Relaxed structures: HfTiSiGe

Superlattices of HfTiSiGe and ZrTiSiGe were built with (100) interfaces. Each has n planes of Hf and then n of Zr, and n was varied. Indices refer to the conventional cell of the ordered crystal (Pm). Each stands free: its atoms and lattice relaxed, so the two kinds of layer share one in-plane lattice. The two pure crystals are given unstrained, in the same structure.

HfTiSiGe (Pm), relaxed in PBE (VASP):
{"group": "Pm", "cell": {"a": 5.196, "b": 3.771, "c": 6.815, "beta": 90.28}, "sites": [["Ge", "1a", 0.3612, 0, 0.6859], ["Ge", "1b", 0.0403, 0.5, 0.7869], ["Hf", "1a", 0.0725, 0, 0.0836], ["Hf", "1b", 0.5644, 0.5, 0.9367], ["Si", "1a", 0.5585, 0, 0.2205], ["Si", "1b", 0.8386, 0.5, 0.3056], ["Ti", "1a", 0.8349, 0, 0.564], ["Ti", "1b", 0.3235, 0.5, 0.4168]]}

HfZrTi2Si2Ge2 (Pm), 1 + 1 superlattice, relaxed in PBE (VASP):
{"group": "Pm", "cell": {"a": 5.218, "b": 3.773, "c": 6.843, "beta": 90.16}, "sites": [["Ge", "1a", 0.6402, 0, 0.3154], ["Ge", "1b", 0.9578, 0.5, 0.2135], ["Hf", "1a", 0.9271, 0, 0.9153], ["Si", "1a", 0.4415, 0, 0.7784], ["Si", "1b", 0.1618, 0.5, 0.6939], ["Ti", "1a", 0.1653, 0, 0.4361], ["Ti", "1b", 0.6778, 0.5, 0.5832], ["Zr", "1b", 0.4345, 0.5, 0.0642]]}

HfZrTi2Si2Ge2 (Pm), 2 + 2 superlattice, relaxed in PBE (VASP):
{"group": "Pm", "cell": {"a": 6.837, "b": 3.779, "c": 10.428, "beta": 90.26}, "sites": [["Ge", "1a", 0.6849, 0, 0.1795], ["Ge", "1a", 0.6862, 0, 0.6811], ["Ge", "1b", 0.7846, 0.5, 0.5214], ["Ge", "1b", 0.7864, 0.5, 0.0198], ["Hf", "1a", 0.0838, 0, 0.0358], ["Hf", "1b", 0.9369, 0.5, 0.783], ["Si", "1a", 0.2208, 0, 0.7802], ["Si", "1a", 0.2224, 0, 0.2787], ["Si", "1b", 0.3052, 0.5, 0.9194], ["Si", "1b", 0.307, 0.5, 0.4185], ["Ti", "1a", 0.5631, 0, 0.9173], ["Ti", "1a", 0.5646, 0, 0.4175], ["Ti", "1b", 0.4172, 0.5, 0.6627], ["Ti", "1b", 0.4177, 0.5, 0.1606], ["Zr", "1a", 0.0833, 0, 0.5366], ["Zr", "1b", 0.9357, 0.5, 0.282]]}

ZrTiSiGe (Pm), relaxed in PBE (VASP):
{"group": "Pm", "cell": {"a": 5.236, "b": 3.782, "c": 6.866, "beta": 90.25}, "sites": [["Ge", "1a", 0.3597, 0, 0.6849], ["Ge", "1b", 0.0423, 0.5, 0.7845], ["Si", "1a", 0.5589, 0, 0.2223], ["Si", "1b", 0.8375, 0.5, 0.307], ["Ti", "1a", 0.834, 0, 0.5642], ["Ti", "1b", 0.3232, 0.5, 0.4181], ["Zr", "1a", 0.0723, 0, 0.0836], ["Zr", "1b", 0.5661, 0.5, 0.9354]]}
